Relaxed structures: CuSi

The crystal structure of CuSi was changed from Immm to rocksalt, wurtzite or zinc blende. The composition was held, and the atoms and the lattice relaxed within each structure's symmetry.

CuSi (Immm), relaxed in r2SCAN (our DFT code):
{"group": "Immm", "cell": {"a": 2.508, "b": 3.646, "c": 12.096}, "sites": [["Cu", "4i", 0, 0, 0.1818], ["Si", "4i", 0, 0, 0.4006]]}

CuSi (Immm), relaxed in PBEsol (our DFT code):
{"group": "Immm", "cell": {"a": 2.507, "b": 3.614, "c": 12.086}, "sites": [["Cu", "4i", 0, 0, 0.1838], ["Si", "4i", 0, 0, 0.4007]]}

CuSi (Immm), relaxed in PBEsol+D3(BJ) (GPAW):
{"group": "Immm", "cell": {"a": 2.493, "b": 3.566, "c": 11.971}, "sites": [["Cu", "4i", 0, 0, 0.1842], ["Si", "4i", 0, 0, 0.4014]]}

CuSi (Immm), relaxed in OFR2 (VASP):
{"group": "Immm", "cell": {"a": 2.509, "b": 3.63, "c": 12.068}, "sites": [["Cu", "4i", 0, 0, 0.1821], ["Si", "4i", 0, 0, 0.4005]]}

CuSi (Immm), relaxed in LDA (CP2K):
{"group": "Immm", "cell": {"a": 2.495, "b": 3.58, "c": 12.032}, "sites": [["Cu", "4i", 0, 0, 0.1842], ["Si", "4i", 0, 0, 0.4011]]}

CuSi (P63/mmc), unstable to distortion according to a learned potential, relaxed in r2SCAN (our DFT code):
{"group": "P6_3/mmc", "cell": {"a": 4.072, "c": 4.672}, "sites": [["Cu", "2d", "1/3", "2/3", 0.75], ["Si", "2c", "1/3", "2/3", 0.25]]}

CuSi (P63/mmc), unstable to distortion according to a learned potential, relaxed in PBEsol (our DFT code):
{"group": "P6_3/mmc", "cell": {"a": 4.046, "c": 4.672}, "sites": [["Cu", "2d", "1/3", "2/3", 0.75], ["Si", "2c", "1/3", "2/3", 0.25]]}

CuSi (P63/mmc), unstable to distortion according to a learned potential, relaxed in PBEsol+D3(BJ) (GPAW):
{"group": "P6_3/mmc", "cell": {"a": 4.009, "c": 4.641}, "sites": [["Cu", "2d", "1/3", "2/3", 0.75], ["Si", "2c", "1/3", "2/3", 0.25]]}

CuSi (P63/mmc), unstable to distortion according to a learned potential, relaxed in OFR2 (VASP):
{"group": "P6_3/mmc", "cell": {"a": 4.053, "c": 4.678}, "sites": [["Cu", "2d", "1/3", "2/3", 0.75], ["Si", "2c", "1/3", "2/3", 0.25]]}

CuSi (P63/mmc), unstable to distortion according to a learned potential, relaxed in LDA (CP2K):
{"group": "P6_3/mmc", "cell": {"a": 4.022, "c": 4.648}, "sites": [["Cu", "2d", "1/3", "2/3", 0.75], ["Si", "2c", "1/3", "2/3", 0.25]]}

CuSi (F-43m), unstable to distortion according to a learned potential, relaxed in r2SCAN (our DFT code):
{"group": "F-43m", "cell": {"a": 5.277}, "sites": [["Cu", "4a", 0, 0, 0], ["Si", "4d", 0.25, 0.25, 0.75]]}

CuSi (F-43m), unstable to distortion according to a learned potential, relaxed in PBEsol (our DFT code):
{"group": "F-43m", "cell": {"a": 5.25}, "sites": [["Cu", "4a", 0, 0, 0], ["Si", "4d", 0.25, 0.25, 0.75]]}

CuSi (F-43m), unstable to distortion according to a learned potential, relaxed in PBEsol+D3(BJ) (GPAW):
{"group": "F-43m", "cell": {"a": 5.21}, "sites": [["Cu", "4a", 0, 0, 0], ["Si", "4d", 0.25, 0.25, 0.75]]}

CuSi (F-43m), unstable to distortion according to a learned potential, relaxed in OFR2 (VASP):
{"group": "F-43m", "cell": {"a": 5.254}, "sites": [["Cu", "4a", 0, 0, 0], ["Si", "4d", 0.25, 0.25, 0.75]]}

CuSi (F-43m), unstable to distortion according to a learned potential, relaxed in LDA (CP2K):
{"group": "F-43m", "cell": {"a": 5.221}, "sites": [["Cu", "4a", 0, 0, 0], ["Si", "4d", 0.25, 0.25, 0.75]]}
